Trigonal CaZn3O4 from first principles

CaZn3O4 was derived from MgZn3O4 (R3m; itself made from ZnO by substitution) by replacing Mg by Ca.

We optimised the atoms and lattice with plane-wave r2SCAN in our DFT code, keeping the symmetry. We then ran the hybrid r2SCAN0 (our DFT code) on the result. For comparison we relaxed it with PBEsol (VASP) and the machine-learned potential MACE-MPA-0.

Computing times, on virtual CPUs of a shared Intel Xeon (Granite Rapids) server
Method | k-points | One run
r2SCAN (our DFT code) | 8×8×8 | 50 s on 1 CPU
r2SCAN (VASP) | 8×8×8 | not given
PBEsol (VASP) | 8×8×8 | not given
revTPSS (VASP) | 8×8×8 | not given
r2SCAN0 (our DFT code) | 5×5×5 | 3.5 min on 2 CPUs
MACE-MPA-0 | n/a | under 1 s on 1 CPU
One run is the wall time to compute the 8-atom cell from scratch, at fixed geometry with those k-points, plus any analysis of its bands, orbitals and charges, which differs between methods.

In r2SCAN, the valence edge lies off the points of symmetry and was only roughly located, which at times puts the hole mass 10% or more off.

Property | r2SCAN | r2SCAN0 | PBEsol | MACE-MPA-0
Band gap (eV) | 1.47 | 3.64 | 0.97 | n/a
Formation energy (eV/atom) | −1.895 | n/a | −1.765 | −1.841
Volume per atom (Å³) | 13.06 | n/a | 13.06 | 13.77
Harmonic-mean electron mass (m_e) | 0.252 | n/a | 0.206 | n/a
Harmonic-mean hole mass (m_e) | 1.08 | n/a | 0.99 | n/a
Highest TO phonon at Γ (cm⁻¹) | n/a | n/a | 598 | 551

In r2SCAN the gap is nearly direct; the valence edge is mainly O p and Zn d; the conduction edge is mainly Zn s and O s.

At 0 K, PBEsol finds it unstable against strain.

The crystal is trigonal (R3m). Its primitive cell in POSCAR format:
CaZn3O4
1.0
-3.3236 0 0
1.6618 -2.8784 0
1.6618 0.9595 10.9219
O Ca Zn
4 1 3
Direct
0.6203 0.3101 0.9304
0.1303 0.5652 0.6955
0.6384 0.8192 0.4577
0.1096 0.0548 0.1645
0.4996 0.7498 0.2493
0.9907 0.9954 0.9861
0.5004 0.2502 0.7505
0.0107 0.5053 0.516

Ca has 4 O at 2.13 to 2.28 Å; Zn has 4 O at 1.95 to 2.02 Å.